Crystal record: MgSc5N6 (C2/m)

The starting structure is a calculated one from the Alexandria database (agm006127445).

Structure relaxed by r2SCAN in our DFT code. Also run on that structure: the hybrid HSE06 (our DFT code). Relaxed separately: PBEsol (our DFT code) and the machine-learned potential PET-OMAD-S.

Computing times, on virtual CPUs of a shared AMD EPYC server
Method | k-points | One run
r2SCAN (our DFT code) | 8×8×7 | 2.1 min on 1 CPU
r2SCAN (VASP) | 8×8×7 | not given
PBEsol (our DFT code) | 8×8×7 | 66 s on 1 CPU
r2SCAN+rVV10 (our DFT code) | 8×8×7 | 77 s on 2 CPUs
r2SCAN-L (VASP) | 8×8×7 | not given
HISS (our DFT code) | 8×8×7 | 66 s on 8 CPUs
HSE06 (our DFT code) | 8×8×7 | 69 s on 8 CPUs
PET-OMAD-S | n/a | under 1 s on 1 CPU
One run is the wall time to compute the 12-atom cell from scratch, at fixed geometry with those k-points, plus any analysis of its bands, orbitals and charges, which differs between methods.

HSE06 tends to make a metal's bands too wide and its moments too large, so a GGA is often nearer to measurement. The density of states is a broadened average over interpolated bands, and can be 20% or more from the value at the Fermi level itself.

{"space_group": "C2/m (No. 12)", "abc_angstrom": [5.495, 9.514, 5.493], "angles": [90, 109.51, 90], "sites": [["N", "4i", 0.7453, 0, 0.2546], ["N", "8j", 0.2538, 0.1698, 0.2518], ["Mg", "2a", 0, 0, 0], ["Sc", "2d", 0, 0.5, 0.5], ["Sc", "4g", 0, 0.3329, 0], ["Sc", "4h", 0, 0.1657, 0.5]]}

At 0 K, PBEsol finds no imaginary vibration at the zone centre.

Formation energy (eV/atom): r2SCAN gives −1.878, PBEsol gives −1.767, PET-OMAD-S gives −1.810
Volume per atom (Å³): r2SCAN gives 11.28, PBEsol gives 11.07, PET-OMAD-S gives 11.07
Bulk modulus (GPa): PBEsol gives 197, PET-OMAD-S gives 194
Density of states within 0.4 eV of E_F (states/eV per atom): r2SCAN gives 0.35, HSE06 gives 0.27, PBEsol gives 0.35
Shear modulus (GPa): PBEsol gives 134, PET-OMAD-S gives 128
Debye temperature from elasticity (K): PBEsol gives 840, PET-OMAD-S gives 821

It has no band gap in r2SCAN, and the states at the Fermi level are mainly N p. It has none in HISS or HSE06 either.